Relaxed structures: Pt9In2Bi

In Pt9In2Bi, one Bi atom in 4 was replaced by As, Sn or Sb. All runs used one cell of 48 atoms, in which the atoms and the lattice relaxed.

Pt9In2Bi (P4/mmm), relaxed in HSE06:
{"group": "P4/mmm", "cell": {"a": 4.036, "c": 12.131}, "sites": [["Bi", "1c", 0.5, 0.5, 0], ["In", "2h", 0.5, 0.5, 0.3391], ["Pt", "1a", 0, 0, 0], ["Pt", "2e", 0, 0.5, 0.5], ["Pt", "2g", 0, 0, 0.3359], ["Pt", "4i", 0, 0.5, 0.1733]]}

As substituting for Bi in Pt9In2Bi (P4/mmm), 1 in 4, relaxed in r2SCAN:
{"group": "I4mm", "cell": {"a": 8.046, "c": 24.49}, "sites": [["As", "2a", 0, 0, 0.7721], ["Bi", "2a", 0, 0, 0.2503], ["Bi", "4b", 0, 0.5, 0.2483], ["In", "2a", 0, 0, 0.0811], ["In", "2a", 0, 0, 0.418], ["In", "2a", 0, 0, 0.5793], ["In", "2a", 0, 0, 0.9212], ["In", "4b", 0, 0.5, 0.081], ["In", "4b", 0, 0.5, 0.4196], ["Pt", "8c", 0.2293, 0.2293, 0.7471], ["Pt", "8c", 0.2489, 0.2489, 0.0816], ["Pt", "8c", 0.2492, 0.2492, 0.4172], ["Pt", "8d", 0, 0.247, 0.6606], ["Pt", "8d", 0, 0.2497, 0.4994], ["Pt", "8d", 0, 0.2497, 0.1647], ["Pt", "8d", 0, 0.2501, 0.8373], ["Pt", "8d", 0, 0.2504, 0.3344], ["Pt", "8d", 0, 0.2507, 0.0001]]}

As substituting for Bi in Pt9In2Bi (P4/mmm), 1 in 4, relaxed in PBEsol:
{"group": "I4mm", "cell": {"a": 8.009, "c": 24.29}, "sites": [["As", "2a", 0, 0, 0.2677], ["Bi", "2a", 0, 0, 0.7496], ["Bi", "4b", 0, 0.5, 0.2481], ["In", "2a", 0, 0, 0.079], ["In", "2a", 0, 0, 0.4203], ["In", "2a", 0, 0, 0.5807], ["In", "2a", 0, 0, 0.9175], ["In", "4b", 0, 0.5, 0.0807], ["In", "4b", 0, 0.5, 0.4188], ["Pt", "8c", 0.2312, 0.2312, 0.2473], ["Pt", "8c", 0.2491, 0.2491, 0.5814], ["Pt", "8c", 0.2492, 0.2492, 0.9167], ["Pt", "8d", 0, 0.2467, 0.1609], ["Pt", "8d", 0, 0.2492, 0.3365], ["Pt", "8d", 0, 0.2498, 0.999], ["Pt", "8d", 0, 0.2499, 0.6643], ["Pt", "8d", 0, 0.2505, 0.8339], ["Pt", "8d", 0, 0.2506, 0.4995]]}

As substituting for Bi in Pt9In2Bi (P4/mmm), 1 in 4, relaxed in HSE06:
{"group": "I4mm", "cell": {"a": 8.022, "c": 24.407}, "sites": [["As", "2a", 0, 0, 0.2711], ["Bi", "2a", 0, 0, 0.7496], ["Bi", "4b", 0, 0.5, 0.2477], ["In", "2a", 0, 0, 0.0789], ["In", "2a", 0, 0, 0.4208], ["In", "2a", 0, 0, 0.5808], ["In", "2a", 0, 0, 0.9171], ["In", "4b", 0, 0.5, 0.0806], ["In", "4b", 0, 0.5, 0.419], ["Pt", "8c", 0.2304, 0.2304, 0.2471], ["Pt", "8c", 0.249, 0.249, 0.9166], ["Pt", "8c", 0.2493, 0.2493, 0.5814], ["Pt", "8d", 0, 0.2468, 0.1608], ["Pt", "8d", 0, 0.2496, 0.9989], ["Pt", "8d", 0, 0.2496, 0.3364], ["Pt", "8d", 0, 0.25, 0.6649], ["Pt", "8d", 0, 0.2508, 0.833], ["Pt", "8d", 0, 0.2508, 0.4998]]}

Sn substituting for Bi in Pt9In2Bi (P4/mmm), 1 in 4, relaxed in r2SCAN:
{"group": "I4/mmm", "cell": {"a": 8.077, "c": 24.301}, "sites": [["Bi", "2a", 0, 0, 0], ["Bi", "4c", 0, 0.5, 0], ["In", "4e", 0, 0, 0.1696], ["In", "4e", 0, 0, 0.3299], ["In", "8g", 0, 0.5, 0.1684], ["Pt", "8h", 0.2447, 0.2447, 0.5], ["Pt", "16m", 0.2496, 0.2496, 0.3323], ["Pt", "16n", 0, 0.2459, 0.4141], ["Pt", "16n", 0, 0.2502, 0.0868], ["Pt", "16n", 0, 0.251, 0.2499], ["Sn", "2b", 0, 0, 0.5]]}

Sn substituting for Bi in Pt9In2Bi (P4/mmm), 1 in 4, relaxed in PBEsol:
{"group": "I4/mmm", "cell": {"a": 8.037, "c": 24.146}, "sites": [["Bi", "2a", 0, 0, 0], ["Bi", "4c", 0, 0.5, 0], ["In", "4e", 0, 0, 0.1695], ["In", "4e", 0, 0, 0.33], ["In", "8g", 0, 0.5, 0.1684], ["Pt", "8h", 0.2451, 0.2451, 0.5], ["Pt", "16m", 0.2496, 0.2496, 0.3323], ["Pt", "16n", 0, 0.2461, 0.4142], ["Pt", "16n", 0, 0.2502, 0.0866], ["Pt", "16n", 0, 0.2509, 0.2499], ["Sn", "2b", 0, 0, 0.5]]}

Sn substituting for Bi in Pt9In2Bi (P4/mmm), 1 in 4, relaxed in HSE06:
{"group": "I4/mmm", "cell": {"a": 8.057, "c": 24.211}, "sites": [["Bi", "2b", 0, 0, 0.5], ["Bi", "4c", 0, 0.5, 0], ["In", "4e", 0, 0, 0.1698], ["In", "4e", 0, 0, 0.3306], ["In", "8g", 0, 0.5, 0.1683], ["Pt", "8h", 0.2456, 0.2456, 0], ["Pt", "16m", 0.2497, 0.2497, 0.1676], ["Pt", "16n", 0, 0.2462, 0.0855], ["Pt", "16n", 0, 0.2503, 0.4138], ["Pt", "16n", 0, 0.2509, 0.2501], ["Sn", "2a", 0, 0, 0]]}

Sb substituting for Bi in Pt9In2Bi (P4/mmm), 1 in 4, relaxed in r2SCAN:
{"group": "I4/mmm", "cell": {"a": 8.081, "c": 24.317}, "sites": [["Bi", "2a", 0, 0, 0], ["Bi", "4c", 0, 0.5, 0], ["In", "4e", 0, 0, 0.1694], ["In", "4e", 0, 0, 0.3297], ["In", "8g", 0, 0.5, 0.1689], ["Pt", "8h", 0.2436, 0.2436, 0.5], ["Pt", "16m", 0.2499, 0.2499, 0.3322], ["Pt", "16n", 0, 0.2468, 0.4135], ["Pt", "16n", 0, 0.2503, 0.0865], ["Pt", "16n", 0, 0.2505, 0.2499], ["Sb", "2b", 0, 0, 0.5]]}

Sb substituting for Bi in Pt9In2Bi (P4/mmm), 1 in 4, relaxed in PBEsol:
{"group": "I4/mmm", "cell": {"a": 8.041, "c": 24.16}, "sites": [["Bi", "2b", 0, 0, 0.5], ["Bi", "4c", 0, 0.5, 0], ["In", "4e", 0, 0, 0.1701], ["In", "4e", 0, 0, 0.3307], ["In", "8g", 0, 0.5, 0.1689], ["Pt", "8h", 0.2442, 0.2442, 0], ["Pt", "16m", 0.2499, 0.2499, 0.1677], ["Pt", "16n", 0, 0.2469, 0.0863], ["Pt", "16n", 0, 0.2503, 0.4137], ["Pt", "16n", 0, 0.2505, 0.2501], ["Sb", "2a", 0, 0, 0]]}

Sb substituting for Bi in Pt9In2Bi (P4/mmm), 1 in 4, relaxed in HSE06:
{"group": "I4/mmm", "cell": {"a": 8.055, "c": 24.249}, "sites": [["Bi", "2b", 0, 0, 0.5], ["Bi", "4c", 0, 0.5, 0], ["In", "4e", 0, 0, 0.1701], ["In", "4e", 0, 0, 0.3308], ["In", "8g", 0, 0.5, 0.1688], ["Pt", "8h", 0.2442, 0.2442, 0], ["Pt", "16m", 0.2499, 0.2499, 0.1676], ["Pt", "16n", 0, 0.2469, 0.0859], ["Pt", "16n", 0, 0.2505, 0.2502], ["Pt", "16n", 0, 0.2505, 0.4142], ["Sb", "2a", 0, 0, 0]]}
